Relaxed structures: Au7InSn2Sb2

In Au7InSn2Sb2, one Au atom in 14 (6-fold site) was replaced by Zn, Ga or Ag. All runs used one cell of 24 atoms, in which the atoms and the lattice relaxed.

Au7InSn2Sb2 (Fmmm), relaxed in r2SCAN:
{"group": "Fmmm", "cell": {"a": 5.837, "b": 5.839, "c": 32.521}, "sites": [["Au", "4a", 0, 0, 0], ["Au", "8i", 0, 0, 0.2053], ["Au", "16j", 0.25, 0.25, 0.067], ["In", "4b", 0, 0, 0.5], ["Sb", "8i", 0, 0, 0.2885], ["Sn", "8i", 0, 0, 0.1228]]}

Au7InSn2Sb2 (Fmmm), relaxed in PBEsol:
{"group": "Fmmm", "cell": {"a": 5.765, "b": 5.767, "c": 32.474}, "sites": [["Au", "4a", 0, 0, 0], ["Au", "8i", 0, 0, 0.2054], ["Au", "16j", 0.25, 0.25, 0.0666], ["In", "4b", 0, 0, 0.5], ["Sb", "8i", 0, 0, 0.2885], ["Sn", "8i", 0, 0, 0.1233]]}

Zn substituting for Au (6-fold site) in Au7InSn2Sb2 (Fmmm), 1 in 14, relaxed in r2SCAN:
24
Lattice="4.1217 4.1217 0 4.1197 -4.1197 0 -2.0609 -2.0609 -16.2538" pbc="T T T"
Au 2.06 -2.06 -16.249
In 0 0 -16.247
In 4.121 0.001 -16.247
Au 2.061 2.061 -16.249
Au 2.059 -4.124 -14.062
Au -0.004 -2.061 -14.062
Au 4.124 -2.059 -14.062
Au 2.061 0.004 -14.062
Sn 2.06 -2.06 -12.249
Sn 2.061 2.061 -12.231
Au 2.06 -2.06 -9.566
Zn 2.061 2.061 -9.591
Sb 0 0 -9.384
Sb 4.121 0.001 -9.387
Sb 2.06 -2.06 -6.869
Sb 2.061 2.061 -6.939
Au 0 0 -6.679
Au 4.121 0.001 -6.681
Sn 0 0 -4.003
Sn 4.121 0.001 -4.002
Au 4.12 -2.06 -2.182
Au 2.06 0 -2.182
Au 6.181 0.002 -2.182
Au 4.121 2.062 -2.182

Zn substituting for Au (6-fold site) in Au7InSn2Sb2 (Fmmm), 1 in 14, relaxed in PBEsol:
24
Lattice="4.071 4.071 0 4.0694 -4.0694 0 -2.0355 -2.0355 -16.2198" pbc="T T T"
Au 2.035 -2.035 -16.213
In 0 0 -16.213
In 4.07 0.001 -16.214
Au 2.036 2.036 -16.213
Au 2.034 -4.074 -14.046
Au -0.005 -2.036 -14.046
Au 4.074 -2.034 -14.046
Au 2.036 0.005 -14.046
Sn 2.035 -2.035 -12.207
Sn 2.036 2.036 -12.183
Zn 2.036 2.036 -9.563
Au 2.035 -2.035 -9.543
Sb 0 0 -9.374
Sb 4.07 0.001 -9.377
Sb 2.035 -2.035 -6.854
Sb 2.036 2.036 -6.919
Au 0 0 -6.672
Au 4.07 0.001 -6.673
Sn 0 0 -4.012
Sn 4.07 0.001 -4.011
Au 4.07 -2.035 -2.163
Au 2.035 0 -2.163
Au 6.106 0.001 -2.163
Au 4.071 2.036 -2.163

Ga substituting for Au (6-fold site) in Au7InSn2Sb2 (Fmmm), 1 in 14, relaxed in r2SCAN:
24
Lattice="4.1289 4.1289 0 4.1365 -4.1365 0 -2.0645 -2.0645 -16.2186" pbc="T T T"
Au 2.069 -4.135 -14.052
Au 0.002 -2.068 -14.052
Au 4.135 -2.069 -14.052
Au 2.068 -0.002 -14.052
Sn 2.068 -2.068 -12.239
Sn 2.064 2.064 -12.242
Au 2.068 -2.068 -9.563
Ga 2.064 2.064 -9.51
Sb 0 0 -9.386
Sb 4.133 -0.004 -9.37
Sb 2.068 -2.068 -6.867
Sb 2.064 2.064 -6.795
Au 0 0 -6.675
Au 4.133 -0.004 -6.661
Sn 0 0 -3.992
Sn 4.133 -0.004 -3.977
Au 4.133 -2.074 -2.172
Au 2.063 -0.003 -2.172
Au 6.202 -0.004 -2.172
Au 4.132 2.066 -2.172
In 2.068 -2.068 -0.001
Au 0 0 -0.002
Au 4.133 -0.004 -0.008
In 2.064 2.064 0

Ga substituting for Au (6-fold site) in Au7InSn2Sb2 (Fmmm), 1 in 14, relaxed in PBEsol:
24
Lattice="4.0773 4.0773 0 4.083 -4.083 0 -2.0386 -2.0386 -16.1963" pbc="T T T"
Au -2.039 -2.039 -16.194
Au 2.042 -4.083 -14.044
Au 0 -2.041 -14.044
Au 4.083 -2.042 -14.044
Au 2.041 0 -14.044
Sn 2.042 -2.042 -12.206
Sn 2.039 2.039 -12.198
Au 2.042 -2.042 -9.55
Ga 2.039 2.039 -9.476
Sb 0 0 -9.383
Sb 4.08 -0.003 -9.367
Sb 2.042 -2.042 -6.859
Sb 2.039 2.039 -6.763
Au 0 0 -6.676
Au 4.08 -0.003 -6.661
Sn 0 0 -4.008
Sn 4.08 -0.003 -3.992
Au 4.08 -2.046 -2.159
Au 2.037 -0.003 -2.159
Au 6.124 -0.003 -2.159
Au 4.08 2.041 -2.159
In 2.042 -2.042 -0.003
Au 4.08 -0.003 -0.008
In 2.039 2.039 -0.002

Ag substituting for Au (6-fold site) in Au7InSn2Sb2 (Fmmm), 1 in 14, relaxed in r2SCAN:
24
Lattice="4.1283 4.1283 0 4.1234 -4.1234 0 -2.0642 -2.0642 -16.3324" pbc="T T T"
Au 2.061 -4.123 -14.158
Au 0.001 -2.063 -14.158
Au 4.123 -2.061 -14.158
Au 2.063 -0.001 -14.158
Sn 2.062 -2.062 -12.33
Sn 2.064 2.064 -12.341
Au 2.062 -2.062 -9.636
Ag 2.064 2.064 -9.631
Sb 0 0 -9.387
Sb 4.126 0.002 -9.386
Sb 2.062 -2.062 -6.928
Sb 2.064 2.064 -6.884
Au 0 0 -6.684
Au 4.126 0.002 -6.682
Sn 0 0 -4.007
Sn 4.126 0.002 -4.003
Au 4.124 -2.062 -2.19
Au 2.062 0.001 -2.19
Au 6.19 0.004 -2.19
Au 4.128 2.066 -2.19
In 2.062 -2.062 -0.008
Au 0 0 -0.002
Au 4.126 0.002 -0.011
In 2.064 2.064 -0.01

Ag substituting for Au (6-fold site) in Au7InSn2Sb2 (Fmmm), 1 in 14, relaxed in PBEsol:
24
Lattice="4.0735 4.0735 0 4.0719 -4.0719 0 -2.0367 -2.0367 -16.3212" pbc="T T T"
Au 2.036 -4.071 -14.16
Au 0.001 -2.036 -14.16
Au 4.071 -2.036 -14.16
Au 2.036 -0.001 -14.16
Sn 2.036 -2.036 -12.305
Sn 2.037 2.037 -12.312
Au 2.036 -2.036 -9.63
Ag 2.037 2.037 -9.634
Sb 0 0 -9.376
Sb 4.073 0.001 -9.378
Sb 2.036 -2.036 -6.928
Sb 2.037 2.037 -6.906
Au 0 0 -6.677
Au 4.073 0.001 -6.678
Sn 0 0 -4.018
Sn 4.073 0.001 -4.017
Au 4.072 -2.036 -2.173
Au 2.036 0 -2.173
Au 6.109 0.002 -2.173
Au 4.073 2.038 -2.173
In 2.036 -2.036 -0.007
Au 0 0 -0.001
Au 4.073 0.001 -0.007
In 2.037 2.037 -0.008
